Relaxed structures: Rb2ZrCl4Br2

Films of Rb2ZrCl4Br2 with (010) faces were cut to different thicknesses. Each has the bulk's composition, and bare surfaces. Indices refer to the conventional cell of the ordered crystal (C2/m). The in-plane lattice was held at the bulk's, and all atoms relaxed.

Rb2ZrCl4Br2 (C2/m), relaxed in r2SCAN+SOC:
{"group": "C2/m", "cell": {"a": 12.837, "b": 7.332, "c": 7.352, "beta": 124.93}, "sites": [["Br", "4i", 0.2493, 0.5, 0.7266], ["Cl", "8j", 0.0113, 0.238, 0.7743], ["Rb", "4i", 0.2499, 0, 0.7601], ["Zr", "2a", 0, 0, 0]]}

The (010) surface of Rb2ZrCl4Br2 (C2/m), 3.6 Å film, relaxed in HSE06:
9
Lattice="10.7088 -0.0178 0 -0.0266 7.4899 0 0 0 16.467" pbc="T T F"
Cl 5.344 1.957 6.517
Cl 5.338 5.515 6.517
Rb 7.448 0.001 8.234
Br 2.696 3.732 8.234
Zr 5.341 3.736 8.234
Br 7.986 3.74 8.234
Rb 3.234 7.471 8.234
Cl 5.344 1.957 9.95
Cl 5.338 5.515 9.95

The (010) surface of Rb2ZrCl4Br2 (C2/m), 3.6 Å film, relaxed in PBEsol:
9
Lattice="10.3973 0.0001 0 -0.0136 7.2998 0 0 0 16.467" pbc="T T F"
Cl 5.195 1.882 6.518
Cl 5.189 5.418 6.518
Rb 7.26 0.005 8.234
Br 2.559 3.646 8.234
Zr 5.192 3.65 8.234
Br 7.825 3.654 8.234
Rb 3.124 7.295 8.234
Cl 5.195 1.882 9.949
Cl 5.189 5.418 9.949

The (010) surface of Rb2ZrCl4Br2 (C2/m), 3.6 Å film, relaxed in r2SCAN:
9
Lattice="10.5266 0.0076 0 -0.0086 7.3706 0 0 0 16.467" pbc="T T F"
Cl 5.261 1.91 6.509
Cl 5.258 5.468 6.509
Rb 7.371 0.007 8.234
Br 2.603 3.687 8.234
Zr 5.259 3.689 8.234
Br 7.915 3.691 8.234
Rb 3.147 7.372 8.234
Cl 5.261 1.91 9.958
Cl 5.258 5.468 9.958

The (010) surface of Rb2ZrCl4Br2 (C2/m), 3.6 Å film, relaxed in r2SCAN+SOC:
9
Lattice="10.5242 0.0013 0 -0.0129 7.3853 0 0 0 16.467" pbc="T T F"
Cl 5.259 1.913 6.509
Cl 5.252 5.473 6.509
Rb 7.366 0.004 8.234
Br 2.601 3.688 8.234
Zr 5.256 3.693 8.234
Br 7.911 3.698 8.234
Rb 3.145 7.382 8.234
Cl 5.259 1.913 9.958
Cl 5.252 5.473 9.958

The (010) surface of Rb2ZrCl4Br2 (C2/m), 7.2 Å film, relaxed in HSE06:
18
Lattice="10.7088 -0.0178 0 -0.0266 7.4899 0 0 0 20.0902" pbc="T T F"
Cl 5.342 1.883 6.584
Cl 5.34 5.589 6.584
Br 2.7 3.732 8.152
Zr 5.341 3.736 8.154
Br 7.983 3.74 8.152
Rb 7.695 -0.005 8.458
Rb 2.987 7.477 8.458
Cl 5.348 2.06 10.021
Cl 5.334 5.412 10.021
Cl 10.701 1.658 10.069
Cl -0.019 5.814 10.069
Rb 2.327 3.749 11.632
Rb 8.355 3.723 11.632
Zr 0 0 11.936
Br 2.642 0.004 11.938
Br 8.041 7.468 11.938
Cl -0.001 1.853 13.506
Cl 10.683 5.619 13.506

The (010) surface of Rb2ZrCl4Br2 (C2/m), 7.2 Å film, relaxed in PBEsol:
18
Lattice="10.3973 0.0001 0 -0.0136 7.2998 0 0 0 20.0902" pbc="T T F"
Cl 5.195 1.793 6.629
Cl 5.189 5.507 6.629
Br 2.564 3.644 8.167
Zr 5.192 3.65 8.181
Br 7.819 3.656 8.167
Rb 7.5 0.003 8.5
Rb 2.883 7.297 8.5
Cl 10.391 1.659 10.033
Cl -0.008 5.641 10.033
Cl 5.198 1.991 10.057
Cl 5.186 5.309 10.057
Rb 8.089 3.647 11.59
Rb 2.295 3.653 11.59
Zr 0 0 11.909
Br 2.628 0.006 11.924
Br 7.756 7.294 11.924
Cl -0.003 1.857 13.461
Cl -0.01 5.443 13.461

The (010) surface of Rb2ZrCl4Br2 (C2/m), 7.2 Å film, relaxed in r2SCAN:
18
Lattice="10.5266 0.0076 0 -0.0086 7.3706 0 0 0 20.0902" pbc="T T F"
Cl 5.262 1.829 6.576
Cl 5.256 5.549 6.576
Br 2.611 3.685 8.146
Zr 5.259 3.689 8.145
Br 7.907 3.693 8.146
Rb 7.61 0.006 8.466
Rb 2.908 7.372 8.466
Cl 5.262 2.011 10.027
Cl 5.256 5.367 10.027
Cl 10.523 1.685 10.063
Cl -0.005 5.693 10.063
Rb 2.343 3.688 11.624
Rb 8.175 3.69 11.624
Zr 0 0 11.945
Br 2.648 0.004 11.944
Br 7.87 7.374 11.944
Cl -0.003 1.86 13.514
Cl -0.006 5.511 13.514

The (010) surface of Rb2ZrCl4Br2 (C2/m), 7.2 Å film, relaxed in r2SCAN+SOC:
18
Lattice="10.5242 0.0013 0 -0.0129 7.3853 0 0 0 20.0902" pbc="T T F"
Cl 5.26 1.832 6.579
Cl 5.252 5.555 6.579
Br 2.608 3.687 8.147
Zr 5.256 3.693 8.146
Br 7.903 3.7 8.147
Rb 7.606 0.004 8.468
Rb 2.905 7.383 8.468
Cl 5.262 2.015 10.029
Cl 5.25 5.371 10.029
Cl 10.518 1.679 10.061
Cl -0.007 5.707 10.061
Rb 2.337 3.696 11.623
Rb 8.174 3.691 11.623
Zr 0 0 11.944
Br 2.647 0.007 11.944
Br 7.864 7.38 11.944
Cl -0.004 1.862 13.511
Cl -0.009 5.524 13.511

The (010) surface of Rb2ZrCl4Br2 (C2/m), 10.9 Å film, relaxed in HSE06:
27
Lattice="10.7088 -0.0178 0 -0.0266 7.4899 0 0 0 23.7134" pbc="T T F"
Cl 5.261 1.902 6.46
Cl 5.421 5.57 6.46
Br 7.974 3.607 8.135
Zr 5.341 3.736 8.05
Br 2.709 3.865 8.135
Rb 7.672 -0.005 8.355
Rb 3.011 7.477 8.355
Cl 5.253 2.035 9.899
Cl 5.429 5.438 9.899
Cl 0.208 1.715 10.108
Cl 10.474 5.757 10.108
Zr 0 0 11.857
Br 8.074 0.27 11.857
Rb 2.764 3.602 11.857
Rb 7.918 3.87 11.857
Br 2.608 7.202 11.857
Cl 0.208 1.715 13.605
Cl 10.474 5.757 13.605
Cl 5.253 2.035 13.814
Cl 5.429 5.438 13.814
Rb 7.672 -0.005 15.359
Rb 3.011 7.477 15.359
Br 7.974 3.607 15.578
Br 2.709 3.865 15.578
Zr 5.341 3.736 15.663
Cl 5.261 1.902 17.253
Cl 5.421 5.57 17.253

The (010) surface of Rb2ZrCl4Br2 (C2/m), 10.9 Å film, relaxed in PBEsol:
27
Lattice="10.3973 0.0001 0 -0.0136 7.2998 0 0 0 23.7134" pbc="T T F"
Cl 5.135 1.817 6.556
Cl 5.249 5.483 6.556
Zr 5.192 3.65 8.139
Br 7.814 3.558 8.218
Br 2.57 3.742 8.218
Rb 2.923 0.001 8.43
Rb 7.46 7.299 8.43
Cl 5.13 1.961 9.986
Cl 5.254 5.339 9.986
Cl 0.136 1.717 10.112
Cl 10.248 5.583 10.112
Zr 0 0 11.857
Br 7.769 0.188 11.857
Rb 2.673 3.557 11.857
Rb 7.711 3.743 11.857
Br 2.614 7.112 11.857
Cl 0.136 1.717 13.601
Cl 10.248 5.583 13.601
Cl 5.13 1.961 13.728
Cl 5.254 5.339 13.728
Rb 2.923 0.001 15.283
Rb 7.46 7.299 15.283
Br 7.814 3.558 15.495
Br 2.57 3.742 15.495
Zr 5.192 3.65 15.575
Cl 5.135 1.817 17.158
Cl 5.249 5.483 17.158

The (010) surface of Rb2ZrCl4Br2 (C2/m), 10.9 Å film, relaxed in r2SCAN:
27
Lattice="10.5266 0.0076 0 -0.0086 7.3706 0 0 0 23.7134" pbc="T T F"
Cl 5.219 1.849 6.5
Cl 5.299 5.529 6.5
Zr 5.259 3.689 8.097
Br 7.902 3.623 8.174
Br 2.616 3.755 8.174
Rb 2.943 0.008 8.381
Rb 7.575 7.37 8.381
Cl 5.213 1.986 9.953
Cl 5.305 5.392 9.953
Cl 0.096 1.733 10.103
Cl 10.422 5.645 10.103
Zr 0 0 11.857
Br 7.879 0.139 11.857
Rb 2.703 3.622 11.857
Rb 7.816 3.756 11.857
Br 2.639 7.239 11.857
Cl 0.096 1.733 13.61
Cl 10.422 5.645 13.61
Cl 5.213 1.986 13.76
Cl 5.305 5.392 13.76
Rb 2.943 0.008 15.333
Rb 7.575 7.37 15.333
Br 7.902 3.623 15.539
Br 2.616 3.755 15.539
Zr 5.259 3.689 15.616
Cl 5.219 1.849 17.213
Cl 5.299 5.529 17.213

The (010) surface of Rb2ZrCl4Br2 (C2/m), 10.9 Å film, relaxed in r2SCAN+SOC:
27
Lattice="10.5242 0.0013 0 -0.0129 7.3853 0 0 0 23.7134" pbc="T T F"
Cl 5.221 1.851 6.504
Cl 5.29 5.535 6.504
Zr 5.256 3.693 8.1
Br 7.897 3.636 8.177
Br 2.614 3.751 8.177
Rb 2.946 0.001 8.385
Rb 7.578 0.001 8.385
Cl 5.217 1.99 9.956
Cl 5.295 5.397 9.956
Cl 0.081 1.734 10.104
Cl 10.43 5.652 10.104
Zr 0 0 11.857
Br 7.876 0.115 11.857
Rb 2.699 3.637 11.857
Rb 7.812 3.749 11.857
Br 2.635 7.272 11.857
Cl 0.081 1.734 13.61
Cl 10.43 5.652 13.61
Cl 5.217 1.99 13.757
Cl 5.295 5.397 13.757
Rb 2.946 0.001 15.328
Rb 7.578 0.001 15.328
Br 7.897 3.636 15.536
Br 2.614 3.751 15.536
Zr 5.256 3.693 15.613
Cl 5.221 1.851 17.209
Cl 5.29 5.535 17.209

The (010) surface of Rb2ZrCl4Br2 (C2/m), 14.5 Å film, relaxed in HSE06:
36
Lattice="10.7088 -0.0178 0 -0.0266 7.4899 0 0 0 27.3366" pbc="T T F"
Cl 5.269 1.899 6.447
Cl 5.413 5.574 6.447
Zr 5.341 3.736 8.033
Br 7.973 3.62 8.105
Br 2.709 3.852 8.105
Rb 7.672 -0.004 8.334
Rb 3.01 7.476 8.334
Cl 5.262 2.039 9.887
Cl 5.42 5.433 9.887
Cl 0.19 1.702 10.011
Cl 10.493 5.77 10.011
Zr 0 0 11.777
Br 8.079 0.251 11.842
Rb 2.716 3.617 11.78
Rb 7.966 3.855 11.78
Br 2.603 7.222 11.842
Cl 0.192 1.748 13.497
Cl 10.49 5.724 13.497
Cl 5.149 1.988 13.84
Cl 5.533 5.484 13.84
Br 7.971 3.468 15.495
Br 2.711 4.004 15.495
Rb 2.625 0.119 15.557
Zr 5.341 3.736 15.559
Rb 8.057 7.353 15.557
Cl 5.152 2.034 17.325
Cl 5.531 5.438 17.325
Cl 0.079 1.697 17.45
Cl 10.603 5.775 17.45
Rb 8.377 3.722 19.002
Rb 2.305 3.75 19.002
Br 8.077 0.099 19.231
Br 2.605 7.374 19.231
Zr 0 0 19.303
Cl 0.072 1.837 20.89
Cl 10.61 5.635 20.89

The (010) surface of Rb2ZrCl4Br2 (C2/m), 14.5 Å film, relaxed in PBEsol:
36
Lattice="10.3973 0.0001 0 -0.0136 7.2998 0 0 0 27.3366" pbc="T T F"
Cl 5.128 1.812 6.575
Cl 5.255 5.487 6.575
Br 7.813 3.548 8.218
Zr 5.192 3.65 8.15
Br 2.571 3.752 8.218
Rb 7.479 0.002 8.458
Rb 2.904 7.298 8.458
Cl 5.123 1.967 10.006
Cl 5.261 5.333 10.006
Cl 0.156 1.696 10.061
Cl 10.228 5.604 10.061
Zr 0 0 11.83
Rb 2.633 3.543 11.812
Rb 7.75 3.757 11.812
Br 7.777 0.223 11.899
Br 2.606 7.077 11.899
Cl 0.161 1.751 13.537
Cl 10.223 5.549 13.537
Cl 5.031 1.899 13.8
Cl 5.353 5.401 13.8
Br 7.812 3.427 15.438
Br 2.572 3.873 15.438
Rb 2.559 0.107 15.524
Zr 5.192 3.65 15.506
Rb 7.825 7.193 15.524
Cl 0.069 1.683 17.331
Cl 5.036 1.954 17.276
Cl 5.348 5.346 17.276
Cl 10.315 5.617 17.331
Rb 8.11 3.648 18.879
Rb 2.274 3.652 18.879
Br 7.776 0.103 19.118
Br 2.607 7.197 19.118
Zr 0 0 19.186
Cl 0.064 1.838 20.761
Cl 10.32 5.462 20.761

The (010) surface of Rb2ZrCl4Br2 (C2/m), 14.5 Å film, relaxed in r2SCAN:
36
Lattice="10.5266 0.0076 0 -0.0086 7.3706 0 0 0 27.3366" pbc="T T F"
Cl 5.215 1.845 6.49
Cl 5.303 5.533 6.49
Br 7.901 3.617 8.15
Zr 5.259 3.689 8.08
Br 2.617 3.761 8.15
Rb 2.938 0.006 8.384
Rb 7.58 7.372 8.384
Cl 5.208 1.99 9.943
Cl 5.31 5.388 9.943
Cl 0.11 1.717 10.045
Cl 10.408 5.661 10.045
Zr 0 0 11.82
Rb 2.664 3.609 11.79
Rb 7.854 3.77 11.79
Br 7.884 0.168 11.873
Br 2.634 7.21 11.873
Cl 0.118 1.759 13.541
Cl 10.4 5.619 13.541
Cl 5.141 1.93 13.796
Cl 5.377 5.448 13.796
Rb 2.595 0.08 15.547
Br 7.901 3.528 15.463
Zr 5.259 3.689 15.517
Br 2.617 3.85 15.463
Rb 7.924 7.298 15.547
Cl 5.149 1.972 17.292
Cl 5.369 5.406 17.292
Cl 0.051 1.699 17.393
Cl 10.467 5.68 17.393
Rb 2.321 3.683 18.952
Rb 8.197 3.695 18.952
Br 7.884 0.08 19.187
Br 2.634 7.298 19.187
Zr 0 0 19.257
Cl 0.044 1.844 20.846
Cl 10.474 5.534 20.846

The (010) surface of Rb2ZrCl4Br2 (C2/m), 14.5 Å film, relaxed in r2SCAN+SOC:
36
Lattice="10.5242 0.0013 0 -0.0129 7.3853 0 0 0 27.3366" pbc="T T F"
Cl 5.215 1.847 6.499
Cl 5.296 5.54 6.499
Zr 5.256 3.693 8.087
Br 7.898 3.625 8.155
Br 2.613 3.762 8.155
Rb 2.939 0 8.388
Rb 7.586 0.001 8.388
Cl 0.108 1.718 10.046
Cl 5.206 1.995 9.95
Cl 5.305 5.391 9.95
Cl 10.404 5.669 10.046
Zr 0 0 11.82
Rb 2.659 3.617 11.793
Rb 7.852 3.77 11.793
Br 7.882 0.161 11.875
Br 2.63 7.225 11.875
Cl 0.118 1.759 13.541
Cl 10.393 5.627 13.541
Cl 5.138 1.934 13.795
Cl 5.374 5.453 13.795
Rb 2.596 0.077 15.544
Br 7.898 3.533 15.461
Zr 5.256 3.693 15.516
Br 2.613 3.853 15.461
Rb 7.915 7.31 15.544
Cl 5.148 1.976 17.29
Cl 5.363 5.411 17.29
Cl 0.049 1.698 17.386
Cl 10.462 5.688 17.386
Rb 2.317 3.693 18.948
Rb 8.194 3.693 18.948
Zr 0 0 19.249
Br 7.882 0.07 19.181
Br 2.63 7.317 19.181
Cl 0.04 1.847 20.837
Cl 10.471 5.54 20.837
